LaHgHfSb3 (P21/m)

LaHgHfSb3 was derived from LaZnHfAs3 (P21/m) by replacing Zn by Hg, then replacing As by Sb.

We optimised the atoms and lattice with plane-wave r2SCAN in our DFT code, keeping the symmetry. For comparison we relaxed it with the hybrid HSE06 (our DFT code), PBEsol (our DFT code) and the machine-learned potential MACE-MPA-0.

Computing times, on virtual CPUs of a shared AMD EPYC server
Method | k-points | One run
r2SCAN (our DFT code) | 5×9×4 | 81 s on 2 CPUs
PBEsol (our DFT code) | 5×9×4 | 1.8 min on 1 CPU
r2SCAN-L (VASP) | 5×9×4 | not given
r2SCAN+D3(BJ) (our DFT code) | 5×9×4 | 53 s on 2 CPUs
HSE06 (our DFT code) | 5×9×4 | 59 s on 16 CPUs
MACE-MPA-0 | n/a | under 1 s on 1 CPU
One run is the wall time to compute the 12-atom cell from scratch, at fixed geometry with those k-points, plus any analysis of its bands, orbitals and charges, which differs between methods.

HSE06 tends to make a metal's bands too wide and its moments too large, so a GGA is often nearer to measurement. The density of states is a broadened average over interpolated bands, and can be 20% or more from the value at the Fermi level itself.

data_LaHgHfSb3
_symmetry_space_group_name_H-M 'P21/m'
_symmetry_Int_Tables_number 11
_cell_length_a 8.283
_cell_length_b 4.239
_cell_length_c 9.737
_cell_angle_alpha 90
_cell_angle_beta 103.89
_cell_angle_gamma 90
loop_
_atom_site_label
_atom_site_fract_x
_atom_site_fract_y
_atom_site_fract_z
Hg1 0.1129 0.75 0.5694
Sb1 0.9066 0.25 0.1354
Sb2 0.4299 0.25 0.1307
Sb3 0.3714 0.25 0.5281
La1 0.2112 0.75 0.2543
Hf1 0.3211 0.25 0.8218

Formation energy (eV/atom): r2SCAN gives −0.676, HSE06 gives −0.693, PBEsol gives −0.608, MACE-MPA-0 gives −0.559
Volume per atom (Å³): r2SCAN gives 27.66, HSE06 gives 27.27, PBEsol gives 26.11, MACE-MPA-0 gives 27.82
Bulk modulus (GPa): PBEsol gives 65, MACE-MPA-0 gives 53
Density of states within 0.4 eV of E_F (states/eV per atom): r2SCAN gives 0.34, HSE06 gives 0.29, PBEsol gives 0.40
Shear modulus (GPa): PBEsol gives 27, MACE-MPA-0 gives 15
Debye temperature from elasticity (K): PBEsol gives 192, MACE-MPA-0 gives 143

It has no band gap in r2SCAN. It has none in HSE06 either.

At 0 K, r2SCAN finds no imaginary vibration at the zone centre.